Computed properties of Pt4NiCu3 (P4/mmm)

This crystal was modelled from Pd4NiCu3 (P4/mmm) by replacing Pd by Pt.

Structure relaxed by PBEsol in the program VASP. Also run on that structure: the hybrid HSE06 (our DFT code). Relaxed separately: the machine-learned potential SevenNet-0.

Computing times, on virtual CPUs of a shared AMD EPYC server
Method | k-points | One run
PBEsol (VASP) | 10×10×7 | not given
mBEEF (VASP) | 10×10×7 | not given
r2SCAN (our DFT code) | 10×10×7 | 77 s on 1 CPU
HSE06 (our DFT code) | 10×10×7 | 54 s on 16 CPUs
SevenNet-0 | n/a | under 1 s on 1 CPU
PBEsol+DMFT (w2dynamics) | 10×10×6 | not given
One run is the wall time to compute the 8-atom cell from scratch, at fixed geometry with those k-points, plus any analysis of its bands, orbitals and charges, which differs between methods. DMFT's k-points and times are for primitive cells, which can have fewer atoms, and one run covers its bands and all the iterations of its loop.

The cell's proportions changed by 26% as it relaxed. The anisotropy is the energy with the spins across an axis, as a mean over such directions, less that with them along it. Here that axis is the crystal's main axis of symmetry. It is the spin-orbit part alone, with no dipolar or shape energy, for a perfectly ordered crystal at 0 K, from the magnetic force theorem on a finer k-mesh than the one listed (in the first method, 17×17×9). In tests on 17 metals, PBEsol gave the measured sign for 16, but came within a factor of two for only 10. HSE06 tends to make a metal's bands too wide and its moments too large, so a GGA is often nearer to measurement. The spins were started parallel, and another order may lie lower. The k-mesh alone can make changes of about 3% in the density of states, so its trend here is hardly resolved.

Property | Method and value
Formation energy (eV/atom) | PBEsol gives −0.107, SevenNet-0 gives −0.148
Spin moment per atom (μB) | PBEsol gives 0.19, HSE06 gives 0.20
Volume per atom (Å³) | PBEsol gives 13.17, SevenNet-0 gives 13.90
Magnetocrystalline anisotropy (positive for an easy axis), in meV/atom | PBEsol gives −0.204

It has no band gap in PBEsol, and the states at the Fermi level are mainly Pt d and Ni d. It has none in HSE06 either. LDA in our DFT code disagrees on the magnetocrystalline anisotropy (positive for an easy axis), giving −0.108 meV/atom. Dynamical mean-field theory (PBEsol+DMFT in w2dynamics; U = 8.5 eV and J = 0.93 eV on Ni d) describes the paramagnet at 600 K. Such results depend on U and J. The paramagnet is a Fermi liquid. It has a mass enhancement of 1.3 and no large unscreened d moment.

At 0 K, PBEsol in our DFT code finds no imaginary vibration at the zone centre.

The crystal is tetragonal, P4/mmm (No. 123), with a = 3.847 Å, c = 7.116 Å. Its sites are Ni 1a (0, 0, 0); Cu 1b (0, 0, 1/2), 1c (1/2, 1/2, 0), 1d (1/2, 1/2, 1/2); Pt 4i (0, 1/2, 0.247).